Relaxed structures: HfTi2N2

In HfTi2N2, every Ti atom was replaced by V, Zr or Mo. Each began in the structure of HfTi2N2, and the atoms and the lattice relaxed within its symmetry.

HfTi2N2 (Immm), relaxed in PBEsol (our DFT code):
{"group": "Immm", "cell": {"a": 3.1, "b": 4.091, "c": 9.529}, "sites": [["Hf", "2a", 0, 0, 0], ["N", "4j", 0, 0.5, 0.3342], ["Ti", "4i", 0, 0, 0.3107]]}

HfTi2N2 (Immm), relaxed in vdW-DF3-opt1 (Quantum ESPRESSO):
{"group": "Immm", "cell": {"a": 3.104, "b": 4.102, "c": 9.535}, "sites": [["Hf", "2a", 0, 0, 0], ["N", "4j", 0, 0.5, 0.3344], ["Ti", "4i", 0, 0, 0.3116]]}

HfTi2N2 (Immm), relaxed in r2SCAN+SOC (our DFT code):
{"group": "Immm", "cell": {"a": 3.118, "b": 4.107, "c": 9.6}, "sites": [["Hf", "2a", 0, 0, 0], ["N", "4j", 0, 0.5, 0.3349], ["Ti", "4i", 0, 0, 0.3112]]}

HfTi2N2 (Immm), relaxed in HSE06 (our DFT code):
{"group": "Immm", "cell": {"a": 3.115, "b": 4.078, "c": 9.602}, "sites": [["Hf", "2a", 0, 0, 0], ["N", "4j", 0, 0.5, 0.3346], ["Ti", "4i", 0, 0, 0.309]]}

HfTi2N2 (Immm), relaxed in optB88-vdW (CP2K):
{"group": "Immm", "cell": {"a": 3.122, "b": 4.123, "c": 9.6}, "sites": [["Hf", "2a", 0, 0, 0], ["N", "4j", 0, 0.5, 0.3359], ["Ti", "4i", 0, 0, 0.3115]]}

HfV2N2 (Immm), relaxed in PBEsol (our DFT code):
{"group": "Immm", "cell": {"a": 3.004, "b": 3.876, "c": 9.728}, "sites": [["Hf", "2a", 0, 0, 0], ["N", "4j", 0, 0.5, 0.3358], ["V", "4i", 0, 0, 0.3014]]}

HfV2N2 (Immm), relaxed in r2SCAN+SOC (our DFT code):
{"group": "Immm", "cell": {"a": 3.021, "b": 3.893, "c": 9.777}, "sites": [["Hf", "2a", 0, 0, 0], ["N", "4j", 0, 0.5, 0.3365], ["V", "4i", 0, 0, 0.3019]]}

HfV2N2 (Immm), relaxed in HSE06 (our DFT code):
{"group": "Immm", "cell": {"a": 3.002, "b": 3.854, "c": 9.81}, "sites": [["Hf", "2a", 0, 0, 0], ["N", "4j", 0, 0.5, 0.3362], ["V", "4i", 0, 0, 0.2999]]}

HfZr2N2 (Immm), relaxed in PBEsol (our DFT code):
{"group": "Immm", "cell": {"a": 3.218, "b": 4.509, "c": 9.715}, "sites": [["Hf", "2a", 0, 0, 0], ["N", "4j", 0, 0.5, 0.3397], ["Zr", "4i", 0, 0, 0.3204]]}

HfZr2N2 (Immm), relaxed in r2SCAN+SOC (our DFT code):
{"group": "Immm", "cell": {"a": 3.237, "b": 4.532, "c": 9.811}, "sites": [["Hf", "2a", 0, 0, 0], ["N", "4j", 0, 0.5, 0.3408], ["Zr", "4i", 0, 0, 0.3206]]}

HfZr2N2 (Immm), relaxed in HSE06 (our DFT code):
{"group": "Immm", "cell": {"a": 3.25, "b": 4.485, "c": 9.809}, "sites": [["Hf", "2a", 0, 0, 0], ["N", "4j", 0, 0.5, 0.3407], ["Zr", "4i", 0, 0, 0.3183]]}

HfMo2N2 (Immm), unstable to distortion according to a learned potential, relaxed in PBEsol (our DFT code):
{"group": "Immm", "cell": {"a": 3.011, "b": 4.285, "c": 9.107}, "sites": [["Hf", "2a", 0, 0, 0], ["Mo", "4i", 0, 0, 0.3438], ["N", "4j", 0, 0.5, 0.3247]]}

HfMo2N2 (Immm), unstable to distortion according to a learned potential, relaxed in vdW-DF3-opt1 (Quantum ESPRESSO):
{"group": "Immm", "cell": {"a": 3.018, "b": 4.301, "c": 9.115}, "sites": [["Hf", "2a", 0, 0, 0], ["Mo", "4i", 0, 0, 0.3457], ["N", "4j", 0, 0.5, 0.3246]]}

HfMo2N2 (Immm), unstable to distortion according to a learned potential, relaxed in r2SCAN+SOC (our DFT code):
{"group": "Immm", "cell": {"a": 3.022, "b": 4.33, "c": 9.132}, "sites": [["Hf", "2a", 0, 0, 0], ["Mo", "4i", 0, 0, 0.3491], ["N", "4j", 0, 0.5, 0.3237]]}

HfMo2N2 (Immm), unstable to distortion according to a learned potential, relaxed in HSE06 (our DFT code):
{"group": "Immm", "cell": {"a": 3.015, "b": 4.32, "c": 9.037}, "sites": [["Hf", "2a", 0, 0, 0], ["Mo", "4i", 0, 0, 0.3493], ["N", "4j", 0, 0.5, 0.3225]]}

HfMo2N2 (Immm), unstable to distortion according to a learned potential, relaxed in optB88-vdW (CP2K):
{"group": "Immm", "cell": {"a": 3.039, "b": 4.347, "c": 9.139}, "sites": [["Hf", "2a", 0, 0, 0], ["Mo", "4i", 0, 0, 0.3478], ["N", "4j", 0, 0.5, 0.3258]]}

HfV2N2 (Immm), held on the lattice of HfTi2N2, relaxed in r2SCAN (our DFT code):
{"group": "Immm", "cell": {"a": 3.119, "b": 4.107, "c": 9.603}, "sites": [["Hf", "2a", 0, 0, 0], ["N", "4j", 0, 0.5, 0.3353], ["V", "4i", 0, 0, 0.3017]]}

HfV2N2 (Immm), held on the lattice of HfTi2N2, relaxed in PBEsol (our DFT code):
{"group": "Immm", "cell": {"a": 3.099, "b": 4.091, "c": 9.53}, "sites": [["Hf", "2a", 0, 0, 0], ["N", "4j", 0, 0.5, 0.3345], ["V", "4i", 0, 0, 0.3017]]}

HfV2N2 (Immm), held on the lattice of HfTi2N2, relaxed in r2SCAN+SOC (our DFT code):
{"group": "Immm", "cell": {"a": 3.118, "b": 4.107, "c": 9.6}, "sites": [["Hf", "2a", 0, 0, 0], ["N", "4j", 0, 0.5, 0.3354], ["V", "4i", 0, 0, 0.3018]]}

HfV2N2 (Immm), held on the lattice of HfTi2N2, relaxed in HSE06 (our DFT code):
{"group": "Immm", "cell": {"a": 3.115, "b": 4.077, "c": 9.603}, "sites": [["Hf", "2a", 0, 0, 0], ["N", "4j", 0, 0.5, 0.3352], ["V", "4i", 0, 0, 0.299]]}
